Relaxed structures: NiGa2S4

In a sheet of NiGa2S4, one Ga atom in 8 was replaced by Mn, In or Sn. All runs used one cell of 28 atoms, in which the atoms and the in-plane lattice relaxed.

Mn substituting for Ga in a sheet of NiGa2S4, 1 in 8, spin-polarized, not the ground state, relaxed in PBE (GPAW):
28
Lattice="7.3066 0 0 -3.6533 6.3277 0 0 0 21.897" pbc="T T F"
S 0 2.109 6.466
S 3.653 2.118 6.461
S -1.834 5.269 6.461
S 1.834 5.269 6.461
Ga 1.831 1.052 7.525
Ga 5.475 1.052 7.525
Ga 0 4.224 7.525
Ga 3.653 4.218 7.547
S 1.834 1.05 9.778
S 5.473 1.05 9.778
S 0 4.227 9.778
S 3.653 4.218 9.812
Ni 0 0.01 10.948
Ni -1.818 3.159 10.948
Ni 1.818 3.159 10.948
Ni 3.653 0 10.955
S 0 2.109 12.045
S 3.653 2.105 12.108
S -1.823 5.275 12.108
S 1.823 5.275 12.108
Mn 0 2.109 14.384
Ga 3.653 2.07 14.41
Ga -1.792 5.293 14.41
Ga 1.792 5.293 14.41
S 1.842 1.046 15.429
S 5.464 1.046 15.429
S 0 4.236 15.429
S 3.653 4.218 15.374

In substituting for Ga in a sheet of NiGa2S4, 1 in 8, spin-polarized, not the ground state, relaxed in PBE (GPAW):
28
Lattice="7.3689 0 0 -3.6844 6.3816 0 0 0 21.897" pbc="T T F"
S 0 2.127 6.483
S 3.684 2.133 6.474
S -1.847 5.315 6.474
S 1.847 5.315 6.474
Ga 1.847 1.061 7.523
Ga 5.522 1.061 7.523
Ga 0 4.26 7.523
Ga 3.684 4.254 7.538
S 1.854 1.057 9.77
S 5.515 1.057 9.77
S 0 4.268 9.77
S 3.684 4.254 9.79
Ni 0 -0.001 10.918
Ni 3.684 0 10.947
Ni -1.843 3.191 10.918
Ni 1.843 3.191 10.918
S 0 2.127 11.993
S 3.684 2.121 12.114
S -1.836 5.321 12.114
S 1.836 5.321 12.114
In 0 2.127 14.387
Ga 3.684 2.109 14.37
Ga -1.826 5.327 14.37
Ga 1.826 5.327 14.37
S 3.684 4.254 15.394
S 1.931 1.012 15.506
S 5.438 1.012 15.506
S 0 4.357 15.506

Sn substituting for Ga in a sheet of NiGa2S4, 1 in 8, spin-polarized, not the ground state, relaxed in PBE (GPAW):
28
Lattice="7.3703 0 0 -3.6852 6.3829 0 0 0 21.897" pbc="T T F"
S 0 2.128 6.48
S 3.685 2.134 6.465
S -1.848 5.316 6.465
S 1.848 5.316 6.465
Ga 1.85 1.06 7.513
Ga 5.521 1.06 7.513
Ga 0 4.263 7.513
Ga 3.685 4.255 7.535
S 1.858 1.055 9.766
S 5.512 1.055 9.766
S 0 4.273 9.766
S 3.685 4.255 9.786
Ni 0 0.007 10.864
Ni -1.836 3.188 10.864
Ni 1.836 3.188 10.864
Ni 3.685 0 10.963
S 0 2.128 11.916
S 3.685 2.12 12.123
S -1.836 5.323 12.123
S 1.836 5.323 12.123
Sn 0 2.128 14.391
Ga 3.685 2.106 14.381
Ga -1.823 5.33 14.381
Ga 1.823 5.33 14.381
S 3.685 4.255 15.405
S 1.973 0.989 15.581
S 5.398 0.989 15.581
S 0 4.405 15.581
